K3AuH4O4 (Imm2)

K3AuH4O4 was modelled from Na3AgH4O4 (Cm; itself made from NaOH by substitution) by replacing Ag by Au, then replacing Na by K.

Method
PBEsol: plane-wave DFT (VASP), gave the structure
HSE06@PBE: hybrid DFT (GPAW), at the PBEsol geometry
SevenNet-l3i5: machine-learned potential, relaxed for itself
r2SCAN: meta-GGA DFT (VASP), at the PBEsol geometry

Computing times, on virtual CPUs of a shared server
Method | k-points | One run
PBEsol (VASP) | 5×5×8 | not given
r2SCAN (VASP) | 5×5×8 | not given
HSE06@PBE (GPAW) | 3×3×4 | 5.8 min on 4 CPUs
SevenNet-l3i5 | n/a | 1.1 s on 1 CPU
One run is the wall time to compute the 12-atom cell from scratch, at fixed geometry with those k-points, plus any analysis of its bands, orbitals and charges, which differs between methods.

A machine-learned potential finds that this structure, once disturbed, distorts and gains at least 123 meV per atom.

Structure
The crystal is orthorhombic, Imm2 (No. 44), with a = 3.806 Å, b = 7.313 Å, c = 11.167 Å. Its sites are H 2a (0, 0, 0.1322), 4d (0, 0.232, 0.9460), 2b (0, 1/2, 0.0468); O 4d (0, 0.300, 0.8690), 2a (0, 0, 0.0441), 2b (0, 1/2, 0.1349); K 2b (0, 1/2, 0.3627), 4d (0, 0.249, 0.6382); Au 2a (0, 0, 0.3730). Au has 4 O at 2.40 Å.

Stability
At 0 K, SevenNet-l3i5 finds it unstable, with imaginary vibration at the zone centre (down to 211i cm⁻¹).

Properties
Property | Method and value
Band gap (eV) | PBEsol gives 0.19, HSE06@PBE gives 1.42, r2SCAN gives 0.52
Formation energy (eV/atom) | PBEsol gives −1.062, SevenNet-l3i5 gives −1.038
Volume per atom (Å³) | PBEsol gives 12.95, SevenNet-l3i5 gives 14.08